Cs2SO3 (P-3m1)

Cs2SO3 was modelled from Cs2TeO3 (P321) by replacing Te by S.

Method
PBEsol: plane-wave DFT (VASP), gave the structure
evGW@r2SCAN: many-body GW (VASP), at the PBEsol geometry
PET-OMAD-S: machine-learned potential, relaxed for itself
OFR2: meta-GGA DFT (VASP), relaxed for itself

Computing times, on virtual CPUs of a shared AMD EPYC server
Method | k-points | One run
PBEsol (VASP) | 5×5×4 | 3.6 min on 1 CPU
OFR2 (VASP) | 5×5×4 | 5 min on 16 CPUs
HSE06 (VASP) | 3×3×2 | 2.8 min on 16 CPUs
HSEsol (VASP) | 3×3×2 | 2.9 min on 16 CPUs
evGW@r2SCAN (VASP) | 2×2×2 | 14 min on 16 CPUs
PET-OMAD-S | n/a | under 1 s on 1 CPU
One run is the wall time to compute the 12-atom cell from scratch, at fixed geometry with those k-points, plus any analysis of its bands, orbitals and charges, which differs between methods.

The evGW@r2SCAN k-mesh misses a band edge, which was reached by a step of 0.22 eV along the PBEsol bands. evGW@r2SCAN tends to overestimate gaps. The formation energy's elemental references include the S8 molecule. OFR2 is an orbital-free form of r2SCAN, made for metals, which takes the density's Laplacian in place of the kinetic energy density. OFR2 typically makes a semiconductor's gap 1.0 eV too narrow.

Properties
Property | Method and value
Band gap (eV) | PBEsol gives 4.30, evGW@r2SCAN gives 7.46, OFR2 gives 4.42
Formation energy (eV/atom) | PBEsol gives −1.807
Volume per atom (Å³) | PBEsol gives 23.02, PET-OMAD-S gives 22.97, OFR2 gives 22.83
Mean static permittivity | PBEsol gives 8.4
Bulk modulus (GPa) | PBEsol gives 24, PET-OMAD-S gives 19
Harmonic-mean electron mass (m_e) | PBEsol gives 1.061, OFR2 gives 1.116
Harmonic-mean hole mass (m_e) | PBEsol gives 2.15, OFR2 gives 2.34
Long-wavelength refractive index | PBEsol gives 1.67
Shear modulus (GPa) | PBEsol gives 8, PET-OMAD-S gives 7

In PBEsol the gap is indirect; the valence edge is mainly O p and S p.

Stability
At 0 K, PBEsol finds no imaginary vibration at the zone centre.

Structure
Trigonal, P-3m1 (No. 164), with a = 6.405 Å, c = 7.776 Å
O 6i (0.4120, 0.2060, 0.230)
S 2d (2/3, 1/3, 0.309)
Cs 1a (0, 0, 0), 1b (0, 0, 1/2), 2d (1/3, 2/3, 0.179)